Relaxed structures: Nb3Pt

In Nb3Pt, one Nb atom in 24 was replaced by Zn, Ga or Ge. All runs used one cell of 32 atoms, in which the atoms and the lattice relaxed.

Zn substituting for Nb in Nb3Pt (Pm-3n), 1 in 24, relaxed in r2SCAN:
{"group": "I-4m2", "cell": {"a": 10.312, "c": 10.34}, "sites": [["Nb", "2b", 0, 0, 0.5], ["Nb", "2c", 0, 0.5, 0.25], ["Nb", "2d", 0, 0.5, 0.75], ["Nb", "4e", 0, 0, 0.2558], ["Nb", "4f", 0, 0.5, 0.0006], ["Nb", "16j", 0.1239, 0.2449, 0.1241], ["Nb", "16j", 0.1261, 0.247, 0.6253], ["Pt", "8i", 0, 0.2548, 0.8769], ["Pt", "8i", 0, 0.2558, 0.3765], ["Zn", "2a", 0, 0, 0]]}

Zn substituting for Nb in Nb3Pt (Pm-3n), 1 in 24, relaxed in PBEsol:
{"group": "I-4m2", "cell": {"a": 10.237, "c": 10.259}, "sites": [["Nb", "2b", 0, 0, 0.5], ["Nb", "2c", 0, 0.5, 0.25], ["Nb", "2d", 0, 0.5, 0.75], ["Nb", "4e", 0, 0, 0.2554], ["Nb", "4f", 0, 0.5, 0.0005], ["Nb", "16j", 0.124, 0.2451, 0.124], ["Nb", "16j", 0.126, 0.2471, 0.6252], ["Pt", "8i", 0, 0.2542, 0.8766], ["Pt", "8i", 0, 0.2556, 0.3759], ["Zn", "2a", 0, 0, 0]]}

Zn substituting for Nb in Nb3Pt (Pm-3n), 1 in 24, relaxed in HSE06:
{"group": "I-4m2", "cell": {"a": 10.273, "c": 10.308}, "sites": [["Nb", "2b", 0, 0, 0.5], ["Nb", "2c", 0, 0.5, 0.25], ["Nb", "2d", 0, 0.5, 0.75], ["Nb", "4e", 0, 0, 0.2571], ["Nb", "4f", 0, 0.5, 0.0007], ["Nb", "16j", 0.1239, 0.2449, 0.1245], ["Nb", "16j", 0.1264, 0.247, 0.6261], ["Pt", "8i", 0, 0.2556, 0.8777], ["Pt", "8i", 0, 0.2557, 0.3778], ["Zn", "2a", 0, 0, 0]]}

Ga substituting for Nb in Nb3Pt (Pm-3n), 1 in 24, relaxed in r2SCAN:
{"group": "I-4m2", "cell": {"a": 10.32, "c": 10.34}, "sites": [["Ga", "2a", 0, 0, 0], ["Nb", "2b", 0, 0, 0.5], ["Nb", "2c", 0, 0.5, 0.25], ["Nb", "2d", 0, 0.5, 0.75], ["Nb", "4e", 0, 0, 0.2553], ["Nb", "4f", 0, 0.5, 0.001], ["Nb", "16j", 0.1241, 0.2452, 0.1245], ["Nb", "16j", 0.1259, 0.2467, 0.626], ["Pt", "8i", 0, 0.2553, 0.3772], ["Pt", "8i", 0, 0.2568, 0.8774]]}

Ga substituting for Nb in Nb3Pt (Pm-3n), 1 in 24, relaxed in PBEsol:
{"group": "I-4m2", "cell": {"a": 10.244, "c": 10.261}, "sites": [["Ga", "2a", 0, 0, 0], ["Nb", "2b", 0, 0, 0.5], ["Nb", "2c", 0, 0.5, 0.25], ["Nb", "2d", 0, 0.5, 0.75], ["Nb", "4e", 0, 0, 0.2551], ["Nb", "4f", 0, 0.5, 0.0008], ["Nb", "16j", 0.1241, 0.2454, 0.1245], ["Nb", "16j", 0.1257, 0.2469, 0.6258], ["Pt", "8i", 0, 0.2553, 0.3766], ["Pt", "8i", 0, 0.2559, 0.8771]]}

Ga substituting for Nb in Nb3Pt (Pm-3n), 1 in 24, relaxed in HSE06:
{"group": "I-4m2", "cell": {"a": 10.281, "c": 10.305}, "sites": [["Ga", "2a", 0, 0, 0], ["Nb", "2b", 0, 0, 0.5], ["Nb", "2c", 0, 0.5, 0.25], ["Nb", "2d", 0, 0.5, 0.75], ["Nb", "4e", 0, 0, 0.2562], ["Nb", "4f", 0, 0.5, 0.0011], ["Nb", "16j", 0.124, 0.2452, 0.1249], ["Nb", "16j", 0.1262, 0.247, 0.6267], ["Pt", "8i", 0, 0.2548, 0.3786], ["Pt", "8i", 0, 0.2572, 0.8784]]}

Ge substituting for Nb in Nb3Pt (Pm-3n), 1 in 24, relaxed in r2SCAN:
{"group": "I-4m2", "cell": {"a": 10.333, "c": 10.323}, "sites": [["Ge", "2d", 0, 0.5, 0.75], ["Nb", "2a", 0, 0, 0], ["Nb", "2b", 0, 0, 0.5], ["Nb", "2c", 0, 0.5, 0.25], ["Nb", "4e", 0, 0, 0.2516], ["Nb", "4f", 0, 0.5, 0.002], ["Nb", "16j", 0.1243, 0.2544, 0.6257], ["Nb", "16j", 0.1256, 0.2541, 0.1234], ["Pt", "8i", 0, 0.24, 0.8733], ["Pt", "8i", 0, 0.2455, 0.3723]]}

Ge substituting for Nb in Nb3Pt (Pm-3n), 1 in 24, relaxed in PBEsol:
{"group": "I-4m2", "cell": {"a": 10.256, "c": 10.245}, "sites": [["Ge", "2d", 0, 0.5, 0.75], ["Nb", "2a", 0, 0, 0], ["Nb", "2b", 0, 0, 0.5], ["Nb", "2c", 0, 0.5, 0.25], ["Nb", "4e", 0, 0, 0.2513], ["Nb", "4f", 0, 0.5, 0.0022], ["Nb", "16j", 0.1244, 0.2541, 0.6257], ["Nb", "16j", 0.1254, 0.2538, 0.1237], ["Pt", "8i", 0, 0.2414, 0.8734], ["Pt", "8i", 0, 0.2454, 0.3731]]}

Ge substituting for Nb in Nb3Pt (Pm-3n), 1 in 24, relaxed in HSE06:
{"group": "I-4m2", "cell": {"a": 10.294, "c": 10.287}, "sites": [["Ge", "2d", 0, 0.5, 0.75], ["Nb", "2a", 0, 0, 0], ["Nb", "2b", 0, 0, 0.5], ["Nb", "2c", 0, 0.5, 0.25], ["Nb", "4e", 0, 0, 0.2518], ["Nb", "4f", 0, 0.5, 0.0025], ["Nb", "16j", 0.1242, 0.2543, 0.6254], ["Nb", "16j", 0.126, 0.2538, 0.1227], ["Pt", "8i", 0, 0.2396, 0.8725], ["Pt", "8i", 0, 0.2463, 0.3708]]}
